Relaxed structures: Zr2CN

The C and N atoms of Zr2CN were arranged in different patterns on the sites that they share. All patterns used one cell of 12 atoms with 6 of these sites, and the atoms and the lattice relaxed.

Zr2CN (P-3m1), relaxed in PBEsol (ABINIT):
{"group": "P-3m1", "cell": {"a": 3.266, "c": 15.972}, "sites": [["C", "1a", 0, 0, 0], ["C", "2d", "1/3", "2/3", 0.8284], ["N", "1b", 0, 0, 0.5], ["N", "2d", "1/3", "2/3", 0.3376], ["Zr", "2c", 0, 0, 0.2511], ["Zr", "2d", "1/3", "2/3", 0.0837], ["Zr", "2d", "1/3", "2/3", 0.5805]]}

Zr2CN (P3m1), relaxed in PBEsol (ABINIT):
{"group": "P3m1", "cell": {"a": 3.266, "c": 15.972}, "sites": [["C", "1a", 0, 0, 0.175], ["C", "1a", 0, 0, 0.671], ["C", "1b", "1/3", "2/3", 0.0026], ["N", "1b", "1/3", "2/3", 0.502], ["N", "1c", "2/3", "1/3", 0.3421], ["N", "1c", "2/3", "1/3", 0.8373], ["Zr", "1a", 0, 0, 0.423], ["Zr", "1a", 0, 0, 0.9223], ["Zr", "1b", "1/3", "2/3", 0.2556], ["Zr", "1b", "1/3", "2/3", 0.7523], ["Zr", "1c", "2/3", "1/3", 0.0894], ["Zr", "1c", "2/3", "1/3", 0.5876]]}
